Computed properties of Ru9Hg3BC2 (P-3m1)

This crystal was built from Fe3HgC (Pm-3m; itself made from Mn3ZnC by substitution) by replacing Fe by Ru, then replacing 33.3% of the C by B in an ordered pattern.

PBE: plane-wave DFT (VASP), gave the structure
SevenNet-0: machine-learned potential, relaxed for itself
MS2: meta-GGA DFT (VASP), at the PBE geometry
PBEsol: all-electron DFT (FLEUR), at the PBE geometry

Computing times, on virtual CPUs of a shared server
Method | k-points | One run
PBE (VASP) | 6×6×4 | not given
PBEsol (FLEUR) | 6×6×4 | 31 min on 8 CPUs
MS2 (VASP) | 6×6×4 | not given
SevenNet-0 | n/a | under 1 s on 1 CPU
One run is the wall time to compute the 15-atom cell from scratch, at fixed geometry with those k-points, plus any analysis of its bands, orbitals and charges, which differs between methods.

The density of states is a broadened average over interpolated bands, and can be 20% or more from the value at the Fermi level itself. The formation energy's elemental references include diamond-cubic C. The spins were started parallel, and another order may lie lower.

The crystal is trigonal, P-3m1 (No. 164), with a = 5.827 Å, c = 7.139 Å. Its sites are B 1b (0, 0, 1/2); C 2d (1/3, 2/3, 0.164); Ru 6i (0.1686, 0.3371, 0.330), 3e (0, 1/2, 0); Hg 2d (2/3, 1/3, 0.335), 1a (0, 0, 0).

At 0 K, SevenNet-0 finds it unstable against strain. In PBE it is unstable against its elements.

Method | Formation energy (eV/atom) | Spin moment per atom (μB) | Volume per atom (Å³) | Density of states within 0.4 eV of E_F (states/eV per atom)
PBE | 0.367 | 0.27 | 14.00 | 1.08
SevenNet-0 | 0.383 | n/a | 14.30 | n/a
MS2 | n/a | 0.37 | n/a | 0.67
PBEsol | n/a | 0.14 | n/a | 1.17

It has no band gap in PBE, and the states at the Fermi level are mainly Ru d.